Relaxed structures: MgAl2S4

In a sheet of MgAl2S4, every Mg atom was replaced by Be, Ca or Zn. Each began in the structure of MgAl2S4, and the atoms and the in-plane lattice relaxed within its symmetry.

A sheet of MgAl2S4, relaxed in PBEsol (GPAW):
7
Lattice="3.677 0 0 -1.8385 3.1844 0 0 0 21.9945" pbc="T T F"
S 0 0 6.483
Al 1.838 1.061 7.462
S 1.838 1.061 9.627
Mg 0 0 10.997
S 0 2.123 12.368
Al 0 2.123 14.533
S 0 0 15.512

A sheet of BeAl2S4, unstable to distortion according to a learned potential, relaxed in PBEsol (GPAW):
7
Lattice="3.5365 0 0 -1.7683 3.0627 0 0 0 21.7345" pbc="T T F"
S 0 0 6.479
Al 1.768 1.021 7.532
S 1.768 1.021 9.714
Be 0 0 10.867
S 0 2.042 12.02
Al 0 2.042 14.202
S 0 0 15.256

A sheet of CaAl2S4, relaxed in PBEsol (GPAW):
7
Lattice="3.761 0 0 -1.8805 3.2571 0 0 0 22.3094" pbc="T T F"
S 0 0 6.442
Al 1.881 1.086 7.379
S 1.881 1.086 9.537
Ca 0 0 11.155
S 0 2.171 12.773
Al 0 2.171 14.931
S 0 0 15.867

A sheet of ZnAl2S4, relaxed in PBEsol (GPAW):
7
Lattice="3.6413 0 0 -1.8206 3.1535 0 0 0 22.0377" pbc="T T F"
S 0 0 6.557
Al 1.821 1.051 7.555
S 1.821 1.051 9.73
Zn 0 0 11.019
S 0 2.102 12.308
Al 0 2.102 14.482
S 0 0 15.48
